Relaxed structures: Rh5Al3

Biaxial strain was applied to Rh5Al3 in the (010) plane. Positive strain is tensile. Indices refer to the conventional cell of the ordered crystal (Cmmm). On the cubic axes of the simpler crystal in which Al and Rh aren't told apart, (010) is of the type {110}. The atoms and the rest of the lattice relaxed, so that the only stress is the imposed one.

Rh5Al3 (Cmmm), unstable to distortion according to a learned potential, relaxed in HSE12:
{"group": "Cmmm", "cell": {"a": 6.347, "b": 8.242, "c": 4.065}, "sites": [["Al", "2b", 0, 0.5, 0], ["Al", "4j", 0, 0.2299, 0.5], ["Rh", "2a", 0, 0, 0], ["Rh", "4e", 0.25, 0.25, 0], ["Rh", "4h", 0.225, 0.5, 0.5]]}

Rh5Al3 (Cmmm), -1% biaxial strain in the (010) plane, relaxed in r2SCAN:
{"group": "Cmmm", "cell": {"a": 6.31, "b": 8.358, "c": 4.053}, "sites": [["Al", "2b", 0, 0.5, 0], ["Al", "4j", 0, 0.2309, 0.5], ["Rh", "2a", 0, 0, 0], ["Rh", "4e", 0.25, 0.25, 0], ["Rh", "4h", 0.2257, 0.5, 0.5]]}

Rh5Al3 (Cmmm), -1% biaxial strain in the (010) plane, relaxed in PBEsol:
{"group": "Cmmm", "cell": {"a": 6.339, "b": 8.31, "c": 4.026}, "sites": [["Al", "2b", 0, 0.5, 0], ["Al", "4j", 0, 0.229, 0.5], ["Rh", "2a", 0, 0, 0], ["Rh", "4e", 0.25, 0.25, 0], ["Rh", "4h", 0.2247, 0.5, 0.5]]}

Rh5Al3 (Cmmm), -1% biaxial strain in the (010) plane, relaxed in HSE06:
{"group": "Cmmm", "cell": {"a": 6.298, "b": 8.323, "c": 4.032}, "sites": [["Al", "2b", 0, 0.5, 0], ["Al", "4j", 0, 0.2297, 0.5], ["Rh", "2a", 0, 0, 0], ["Rh", "4e", 0.25, 0.25, 0], ["Rh", "4h", 0.2252, 0.5, 0.5]]}

Rh5Al3 (Cmmm), -1% biaxial strain in the (010) plane, relaxed in HSE12:
{"group": "Cmmm", "cell": {"a": 6.284, "b": 8.306, "c": 4.024}, "sites": [["Al", "2b", 0, 0.5, 0], ["Al", "4j", 0, 0.2301, 0.5], ["Rh", "2a", 0, 0, 0], ["Rh", "4e", 0.25, 0.25, 0], ["Rh", "4h", 0.2253, 0.5, 0.5]]}

Rh5Al3 (Cmmm), +1% biaxial strain in the (010) plane, relaxed in r2SCAN:
{"group": "Cmmm", "cell": {"a": 6.437, "b": 8.215, "c": 4.135}, "sites": [["Al", "2b", 0, 0.5, 0], ["Al", "4j", 0, 0.2299, 0.5], ["Rh", "2a", 0, 0, 0], ["Rh", "4e", 0.25, 0.25, 0], ["Rh", "4h", 0.2248, 0.5, 0.5]]}

Rh5Al3 (Cmmm), +1% biaxial strain in the (010) plane, relaxed in PBEsol:
{"group": "Cmmm", "cell": {"a": 6.467, "b": 8.158, "c": 4.108}, "sites": [["Al", "2b", 0, 0.5, 0], ["Al", "4j", 0, 0.228, 0.5], ["Rh", "2a", 0, 0, 0], ["Rh", "4e", 0.25, 0.25, 0], ["Rh", "4h", 0.2238, 0.5, 0.5]]}

Rh5Al3 (Cmmm), +1% biaxial strain in the (010) plane, relaxed in HSE06:
{"group": "Cmmm", "cell": {"a": 6.425, "b": 8.189, "c": 4.113}, "sites": [["Al", "2b", 0, 0.5, 0], ["Al", "4j", 0, 0.2291, 0.5], ["Rh", "2a", 0, 0, 0], ["Rh", "4e", 0.25, 0.25, 0], ["Rh", "4h", 0.2244, 0.5, 0.5]]}

Rh5Al3 (Cmmm), +1% biaxial strain in the (010) plane, relaxed in HSE12:
{"group": "Cmmm", "cell": {"a": 6.411, "b": 8.176, "c": 4.105}, "sites": [["Al", "2b", 0, 0.5, 0], ["Al", "4j", 0, 0.2295, 0.5], ["Rh", "2a", 0, 0, 0], ["Rh", "4e", 0.25, 0.25, 0], ["Rh", "4h", 0.2246, 0.5, 0.5]]}

Rh5Al3 (Cmmm), +2% biaxial strain in the (010) plane, relaxed in r2SCAN:
{"group": "Cmmm", "cell": {"a": 6.501, "b": 8.138, "c": 4.176}, "sites": [["Al", "2b", 0, 0.5, 0], ["Al", "4j", 0, 0.2292, 0.5], ["Rh", "2a", 0, 0, 0], ["Rh", "4e", 0.25, 0.25, 0], ["Rh", "4h", 0.2243, 0.5, 0.5]]}

Rh5Al3 (Cmmm), +2% biaxial strain in the (010) plane, relaxed in PBEsol:
{"group": "Cmmm", "cell": {"a": 6.531, "b": 8.078, "c": 4.148}, "sites": [["Al", "2b", 0, 0.5, 0], ["Al", "4j", 0, 0.2272, 0.5], ["Rh", "2a", 0, 0, 0], ["Rh", "4e", 0.25, 0.25, 0], ["Rh", "4h", 0.2232, 0.5, 0.5]]}

Rh5Al3 (Cmmm), +2% biaxial strain in the (010) plane, relaxed in HSE06:
{"group": "Cmmm", "cell": {"a": 6.489, "b": 8.119, "c": 4.154}, "sites": [["Al", "2b", 0, 0.5, 0], ["Al", "4j", 0, 0.2285, 0.5], ["Rh", "2a", 0, 0, 0], ["Rh", "4e", 0.25, 0.25, 0], ["Rh", "4h", 0.2239, 0.5, 0.5]]}

Rh5Al3 (Cmmm), +2% biaxial strain in the (010) plane, relaxed in HSE12:
{"group": "Cmmm", "cell": {"a": 6.475, "b": 8.107, "c": 4.146}, "sites": [["Al", "2b", 0, 0.5, 0], ["Al", "4j", 0, 0.229, 0.5], ["Rh", "2a", 0, 0, 0], ["Rh", "4e", 0.25, 0.25, 0], ["Rh", "4h", 0.2241, 0.5, 0.5]]}

Rh5Al3 (Cmmm), +2% biaxial strain in the (010) plane, other dimensions held, relaxed in r2SCAN:
{"group": "Cmmm", "cell": {"a": 6.501, "b": 8.288, "c": 4.176}, "sites": [["Al", "2b", 0, 0.5, 0], ["Al", "4j", 0, 0.2292, 0.5], ["Rh", "2a", 0, 0, 0], ["Rh", "4e", 0.25, 0.25, 0], ["Rh", "4h", 0.2245, 0.5, 0.5]]}

Rh5Al3 (Cmmm), +2% biaxial strain in the (010) plane, other dimensions held, relaxed in PBEsol:
{"group": "Cmmm", "cell": {"a": 6.531, "b": 8.236, "c": 4.148}, "sites": [["Al", "2b", 0, 0.5, 0], ["Al", "4j", 0, 0.227, 0.5], ["Rh", "2a", 0, 0, 0], ["Rh", "4e", 0.25, 0.25, 0], ["Rh", "4h", 0.2235, 0.5, 0.5]]}

Rh5Al3 (Cmmm), +2% biaxial strain in the (010) plane, other dimensions held, relaxed in HSE06:
{"group": "Cmmm", "cell": {"a": 6.489, "b": 8.257, "c": 4.154}, "sites": [["Al", "2b", 0, 0.5, 0], ["Al", "4j", 0, 0.2283, 0.5], ["Rh", "2a", 0, 0, 0], ["Rh", "4e", 0.25, 0.25, 0], ["Rh", "4h", 0.224, 0.5, 0.5]]}

Rh5Al3 (Cmmm), +2% biaxial strain in the (010) plane, other dimensions held, relaxed in HSE12:
{"group": "Cmmm", "cell": {"a": 6.475, "b": 8.243, "c": 4.146}, "sites": [["Al", "2b", 0, 0.5, 0], ["Al", "4j", 0, 0.2287, 0.5], ["Rh", "2a", 0, 0, 0], ["Rh", "4e", 0.25, 0.25, 0], ["Rh", "4h", 0.2242, 0.5, 0.5]]}
